Relaxed structures: BaZn5

In BaZn5, one Ba atom in 4 was replaced by Ca or La. All runs used one cell of 24 atoms, in which the atoms and the lattice relaxed.

BaZn5 (Cmcm), relaxed in r2SCAN (our DFT code):
{"group": "Cmcm", "cell": {"a": 10.783, "b": 8.29, "c": 5.272}, "sites": [["Ba", "4c", 0, 0.1646, 0.25], ["Zn", "4c", 0, 0.4198, 0.75], ["Zn", "8e", 0.2025, 0.5, 0], ["Zn", "8g", 0.1941, 0.2282, 0.75]]}

BaZn5 (Cmcm), relaxed in PBEsol (our DFT code):
{"group": "Cmcm", "cell": {"a": 10.639, "b": 8.241, "c": 5.22}, "sites": [["Ba", "4c", 0, 0.164, 0.25], ["Zn", "4c", 0, 0.422, 0.75], ["Zn", "8e", 0.2041, 0.5, 0], ["Zn", "8g", 0.1928, 0.228, 0.75]]}

BaZn5 (Cmcm), relaxed in BEEF-vdW (VASP):
{"group": "Cmcm", "cell": {"a": 10.865, "b": 8.529, "c": 5.461}, "sites": [["Ba", "4c", 0, 0.171, 0.25], ["Zn", "4c", 0, 0.4226, 0.75], ["Zn", "8e", 0.2068, 0.5, 0], ["Zn", "8g", 0.1878, 0.224, 0.75]]}

BaZn5 (Cmcm), relaxed in r2SCAN+D3(BJ)-ATM (our DFT code):
{"group": "Cmcm", "cell": {"a": 10.722, "b": 8.247, "c": 5.239}, "sites": [["Ba", "4c", 0, 0.1627, 0.25], ["Zn", "4c", 0, 0.4203, 0.75], ["Zn", "8e", 0.2027, 0.5, 0], ["Zn", "8g", 0.1938, 0.2282, 0.75]]}

BaZn5 (Cmcm), relaxed in HSE06 (our DFT code):
{"group": "Cmcm", "cell": {"a": 10.885, "b": 8.462, "c": 5.358}, "sites": [["Ba", "4c", 0, 0.1687, 0.25], ["Zn", "4c", 0, 0.4217, 0.75], ["Zn", "8e", 0.2041, 0.5, 0], ["Zn", "8g", 0.1929, 0.2279, 0.75]]}

Ca substituting for Ba in BaZn5 (Cmcm), 1 in 4, relaxed in r2SCAN (our DFT code):
{"group": "Imm2", "cell": {"a": 10.462, "b": 10.62, "c": 8.32}, "sites": [["Ba", "2b", 0, 0.5, 0.7082], ["Ba", "4c", 0.2478, 0, 0.5372], ["Ca", "2a", 0, 0, 0.1735], ["Zn", "2a", 0, 0, 0.7975], ["Zn", "2b", 0, 0.5, 0.2925], ["Zn", "4c", 0.245, 0, 0.954], ["Zn", "4d", 0, 0.1941, 0.6055], ["Zn", "4d", 0, 0.3002, 0.1086], ["Zn", "8e", 0.125, 0.2965, 0.3795], ["Zn", "8e", 0.1252, 0.2058, 0.8739], ["Zn", "8e", 0.2425, 0.1873, 0.1511]]}

Ca substituting for Ba in BaZn5 (Cmcm), 1 in 4, relaxed in PBEsol (our DFT code):
{"group": "Imm2", "cell": {"a": 10.379, "b": 10.474, "c": 8.28}, "sites": [["Ba", "2b", 0, 0.5, 0.7073], ["Ba", "4c", 0.2481, 0, 0.5385], ["Ca", "2a", 0, 0, 0.1781], ["Zn", "2a", 0, 0, 0.8006], ["Zn", "2b", 0, 0.5, 0.2947], ["Zn", "4c", 0.2451, 0, 0.9509], ["Zn", "4d", 0, 0.1924, 0.6051], ["Zn", "4d", 0, 0.3018, 0.1078], ["Zn", "8e", 0.125, 0.2946, 0.3793], ["Zn", "8e", 0.1252, 0.208, 0.8736], ["Zn", "8e", 0.2427, 0.1859, 0.1508]]}

Ca substituting for Ba in BaZn5 (Cmcm), 1 in 4, relaxed in BEEF-vdW (VASP):
{"group": "Imm2", "cell": {"a": 10.705, "b": 10.837, "c": 8.562}, "sites": [["Ba", "2b", 0, 0.5, 0.1779], ["Ba", "4d", 0, 0.2488, 0.8325], ["Ca", "2a", 0, 0, 0.1978], ["Zn", "2a", 0, 0, 0.5728], ["Zn", "2b", 0, 0.5, 0.5831], ["Zn", "4c", 0.1868, 0, 0.7737], ["Zn", "4c", 0.1962, 0.5, 0.7699], ["Zn", "4d", 0, 0.2431, 0.4257], ["Zn", "8e", 0.1808, 0.2398, 0.2196], ["Zn", "8e", 0.2063, 0.375, 0.494], ["Zn", "8e", 0.211, 0.1253, 0.5027]]}

Ca substituting for Ba in BaZn5 (Cmcm), 1 in 4, relaxed in r2SCAN+D3(BJ)-ATM (our DFT code):
{"group": "Imm2", "cell": {"a": 10.404, "b": 10.548, "c": 8.289}, "sites": [["Ba", "2b", 0, 0.5, 0.71], ["Ba", "4c", 0.2481, 0, 0.5364], ["Ca", "2a", 0, 0, 0.1756], ["Zn", "2a", 0, 0, 0.7985], ["Zn", "2b", 0, 0.5, 0.2937], ["Zn", "4c", 0.2454, 0, 0.9529], ["Zn", "4d", 0, 0.1935, 0.6053], ["Zn", "4d", 0, 0.3006, 0.1084], ["Zn", "8e", 0.125, 0.2956, 0.3794], ["Zn", "8e", 0.1252, 0.2062, 0.8737], ["Zn", "8e", 0.2426, 0.1866, 0.151]]}

Ca substituting for Ba in BaZn5 (Cmcm), 1 in 4, relaxed in HSE06 (our DFT code):
{"group": "Imm2", "cell": {"a": 10.636, "b": 10.712, "c": 8.497}, "sites": [["Ba", "2b", 0, 0.5, 0.7038], ["Ba", "4c", 0.248, 0, 0.5405], ["Ca", "2a", 0, 0, 0.1751], ["Zn", "2a", 0, 0, 0.7999], ["Zn", "2b", 0, 0.5, 0.2936], ["Zn", "4c", 0.2446, 0, 0.951], ["Zn", "4d", 0, 0.1933, 0.6057], ["Zn", "4d", 0, 0.3015, 0.1081], ["Zn", "8e", 0.125, 0.2949, 0.3794], ["Zn", "8e", 0.1251, 0.2078, 0.8737], ["Zn", "8e", 0.2426, 0.1856, 0.1511]]}

La substituting for Ba in BaZn5 (Cmcm), 1 in 4, relaxed in r2SCAN (our DFT code):
{"group": "Imm2", "cell": {"a": 10.476, "b": 10.646, "c": 8.299}, "sites": [["Ba", "2b", 0, 0.5, 0.7093], ["Ba", "4c", 0.2493, 0, 0.5365], ["La", "2a", 0, 0, 0.1811], ["Zn", "2a", 0, 0, 0.7967], ["Zn", "2b", 0, 0.5, 0.2929], ["Zn", "4c", 0.2495, 0, 0.9543], ["Zn", "4d", 0, 0.1914, 0.604], ["Zn", "4d", 0, 0.3029, 0.1071], ["Zn", "8e", 0.1245, 0.2944, 0.378], ["Zn", "8e", 0.125, 0.2035, 0.8752], ["Zn", "8e", 0.2465, 0.1894, 0.1509]]}

La substituting for Ba in BaZn5 (Cmcm), 1 in 4, relaxed in PBEsol (our DFT code):
{"group": "Imm2", "cell": {"a": 10.387, "b": 10.499, "c": 8.245}, "sites": [["Ba", "2b", 0, 0.5, 0.7098], ["Ba", "4c", 0.2499, 0, 0.5363], ["La", "2a", 0, 0, 0.1848], ["Zn", "2a", 0, 0, 0.7996], ["Zn", "2b", 0, 0.5, 0.2958], ["Zn", "4c", 0.2494, 0, 0.9517], ["Zn", "4d", 0, 0.1894, 0.6034], ["Zn", "4d", 0, 0.3039, 0.1066], ["Zn", "8e", 0.1245, 0.2927, 0.3778], ["Zn", "8e", 0.125, 0.2051, 0.875], ["Zn", "8e", 0.2466, 0.1879, 0.1508]]}

La substituting for Ba in BaZn5 (Cmcm), 1 in 4, relaxed in BEEF-vdW (VASP):
{"group": "Imm2", "cell": {"a": 10.707, "b": 10.829, "c": 8.547}, "sites": [["Ba", "2b", 0, 0.5, 0.1754], ["Ba", "4d", 0, 0.2497, 0.8334], ["La", "2a", 0, 0, 0.1966], ["Zn", "2a", 0, 0, 0.5746], ["Zn", "2b", 0, 0.5, 0.5811], ["Zn", "4c", 0.1855, 0, 0.774], ["Zn", "4c", 0.1942, 0.5, 0.7703], ["Zn", "4d", 0, 0.2476, 0.4263], ["Zn", "8e", 0.1816, 0.2446, 0.2195], ["Zn", "8e", 0.2085, 0.125, 0.5006], ["Zn", "8e", 0.2093, 0.3756, 0.496]]}

La substituting for Ba in BaZn5 (Cmcm), 1 in 4, relaxed in r2SCAN+D3(BJ)-ATM (our DFT code):
{"group": "Imm2", "cell": {"a": 10.42, "b": 10.581, "c": 8.253}, "sites": [["Ba", "2b", 0, 0.5, 0.711], ["Ba", "4c", 0.2499, 0, 0.5353], ["La", "2a", 0, 0, 0.1849], ["Zn", "2a", 0, 0, 0.7981], ["Zn", "2b", 0, 0.5, 0.2941], ["Zn", "4c", 0.2494, 0, 0.9536], ["Zn", "4d", 0, 0.1903, 0.6032], ["Zn", "4d", 0, 0.303, 0.1069], ["Zn", "8e", 0.1245, 0.294, 0.3779], ["Zn", "8e", 0.1249, 0.2038, 0.8749], ["Zn", "8e", 0.2465, 0.1891, 0.1507]]}

La substituting for Ba in BaZn5 (Cmcm), 1 in 4, relaxed in HSE06 (our DFT code):
{"group": "Imm2", "cell": {"a": 10.646, "b": 10.718, "c": 8.479}, "sites": [["Ba", "2b", 0, 0.5, 0.7041], ["Ba", "4c", 0.2491, 0, 0.5401], ["La", "2a", 0, 0, 0.1755], ["Zn", "2a", 0, 0, 0.7979], ["Zn", "2b", 0, 0.5, 0.294], ["Zn", "4c", 0.2495, 0, 0.9513], ["Zn", "4d", 0, 0.1906, 0.6044], ["Zn", "4d", 0, 0.3039, 0.1073], ["Zn", "8e", 0.1243, 0.2921, 0.3781], ["Zn", "8e", 0.1249, 0.2052, 0.8756], ["Zn", "8e", 0.2465, 0.187, 0.1518]]}
